Relaxed structures: HfSn2GeO8

In HfSn2GeO8, a fraction x of the Sn atoms was replaced by Zr. Every composition used one cell of 12 atoms with 2 of these sites, and the atoms and the lattice relaxed.

HfZr2GeO8 (Pmmm), relaxed in PBEsol (VASP):
{"group": "Pmmm", "cell": {"a": 3.15, "b": 6.691, "c": 6.778}, "sites": [["Ge", "1f", 0.5, 0.5, 0], ["Hf", "1d", 0.5, 0, 0.5], ["O", "2o", 0.5, 0.2093, 0], ["O", "2p", 0.5, 0.304, 0.5], ["O", "2q", 0, 0, 0.3053], ["O", "2r", 0, 0.5, 0.1828], ["Zr", "1a", 0, 0, 0], ["Zr", "1g", 0, 0.5, 0.5]]}
